Relaxed structures: TaP

In TaP, every Ta atom was replaced by Nb, Mo or W. Each began in the structure of TaP, and the atoms and the lattice relaxed within its symmetry.

WP (I41md), held on the lattice of TaP, relaxed in PBEsol (VASP):
{"group": "I4_1md", "cell": {"a": 3.31, "c": 11.298}, "sites": [["P", "4a", 0, 0, 0.833], ["W", "4a", 0, 0, 0.251]]}
